Trigonal V2Fe from first principles

The starting structure is a calculated one from the Open Quantum Materials Database.

r2SCAN: meta-GGA DFT (our DFT code), gave the structure
HSE06: hybrid DFT (our DFT code), relaxed for itself
PBEsol: plane-wave DFT (our DFT code), relaxed for itself
MACE-MPA-0: machine-learned potential, relaxed for itself

Computing times, on virtual CPUs of a shared AMD EPYC server
Method | k-points | One run
r2SCAN (our DFT code) | 11×11×8 | 44 s on 1 CPU
PBEsol (our DFT code) | 11×11×8 | 27 s on 1 CPU
r2SCAN (our DFT code, second run) | 11×11×8 | 20 s on 1 CPU
r2SCAN-L (VASP) | 11×11×8 | not given
HISS (our DFT code) | 9×9×7 | 32 s on 6 CPUs
HSE06 (our DFT code) | 9×9×7 | 30 s on 6 CPUs
MACE-MPA-0 | n/a | under 1 s on 1 CPU
PBEsol+DMFT (w2dynamics) | 14×14×10 | not given
One run is the wall time to compute the 6-atom cell from scratch, at fixed geometry with those k-points, plus any analysis of its bands, orbitals and charges, which differs between methods. DMFT's k-points and times are for primitive cells, which can have fewer atoms, and one run covers its bands and all the iterations of its loop.

The properties listed below are for a state with no moment on Fe. HSE06 tends to make a metal's bands too wide and its moments too large, so a GGA is often nearer to measurement. The density of states is a broadened average over interpolated bands, and can be 20% or more from the value at the Fermi level itself.

Property | r2SCAN | HSE06 | PBEsol | MACE-MPA-0
Formation energy (eV/atom) | −0.034 | 0.163 | −0.203 | −0.136
Volume per atom (Å³) | 11.92 | 11.77 | 11.70 | 12.36
Bulk modulus (GPa) | n/a | 248 | 243 | 217
Density of states at E_F (states/eV per atom) | 0.45 | 0.25 | 0.59 | n/a
Shear modulus (GPa) | n/a | 131 | 104 | 77
Debye temperature from elasticity (K) | n/a | 613 | 549 | 479
Highest phonon at Γ (cm⁻¹) | 318 | 328 | 316 | 275

It has no band gap in r2SCAN, and the states at the Fermi level are mainly V d and Fe d. It has none in HISS or HSE06 either. Dynamical mean-field theory (PBEsol+DMFT in w2dynamics; U = 6.6 eV and J = 0.82 eV on Fe d; U = 4.9 eV and J = 0.64 eV on V d) describes the paramagnet at 600 K. Such results depend on U and J. The paramagnet is a Fermi liquid. It has a mass enhancement of 1.3 and no large unscreened d moment.

At 0 K, r2SCAN finds no imaginary vibration at the zone centre.

data_V2Fe
_symmetry_space_group_name_H-M 'P-3m1'
_symmetry_Int_Tables_number 164
_cell_length_a 4.073
_cell_length_b 4.073
_cell_length_c 4.976
_cell_angle_alpha 90
_cell_angle_beta 90
_cell_angle_gamma 120
loop_
_atom_site_label
_atom_site_fract_x
_atom_site_fract_y
_atom_site_fract_z
V1 0 0 0
V2 0 0 0.5
V3 0.3333 0.6667 0.1664
Fe1 0.6667 0.3333 0.3397